Relaxed structures: In7GaAs8

The amount of Sn in In7GaAs8 was varied, by putting it in place of one In atom (site 1 of 7) in cells of 32 and 16 atoms. In each cell the atoms and the lattice relaxed.

Sn substituting for In (site 1 of 7) in In7GaAs8 (Pm), 7.14% Sn, relaxed in LDA (VASP):
32
Lattice="-7.3529 4.2596 -0.0191 -7.3529 -4.2596 -0.0191 4.9307 0 13.8551" pbc="T T T"
In -3.663 -2.13 2.6
In -7.352 -0.008 2.603
In 0.001 0.008 2.622
In -3.649 2.13 2.606
As -6.124 -2.13 3.468
As -9.798 0.004 3.484
As -2.445 -0.004 3.503
As -6.125 2.13 3.455
In -6.139 -2.13 6.082
In -9.767 0 6.109
In -2.414 0 6.128
In -6.132 2.13 6.084
As -4.892 -4.254 6.912
As -4.892 -0.005 6.912
As -1.22 -2.13 7.067
As -1.217 2.13 7.058
Ga -1.181 -2.13 9.526
In -4.899 0.015 9.514
In 2.454 -0.015 9.534
Ga -1.202 2.13 9.511
As -7.445 -0.005 10.237
As -3.559 -2.13 10.311
As -0.092 0.005 10.257
As -3.551 2.13 10.291
In -7.314 0.028 12.847
Sn -3.618 -2.13 12.946
In 0.039 -0.028 12.866
In -3.667 2.13 12.888
As -2.406 0.029 13.831
As -6.104 2.13 13.806
As 1.231 2.13 13.806
As -2.406 4.23 13.831

Sn substituting for In (site 1 of 7) in In7GaAs8 (Pm), 14.3% Sn, relaxed in LDA (VASP):
16
Lattice="0 -4.2786 0 -7.3608 0 0.0115 2.4824 0 -13.8642" pbc="T T T"
As -4.844 0 -13.841
In -1.196 -2.139 -11.231
In -4.893 0 -11.198
As -3.663 -2.139 -10.37
As 0.015 0 -10.35
In -3.689 -2.139 -7.746
In 0.035 0 -7.721
As -2.443 0 -6.922
As -6.13 -2.139 -6.787
Ga -6.099 -2.139 -4.334
In -2.467 0 -4.321
As -5.015 0 -3.593
As -1.109 -2.139 -3.544
In -4.891 0 -0.988
Sn -1.209 -2.139 -0.906
As -3.71 -2.139 -0.019
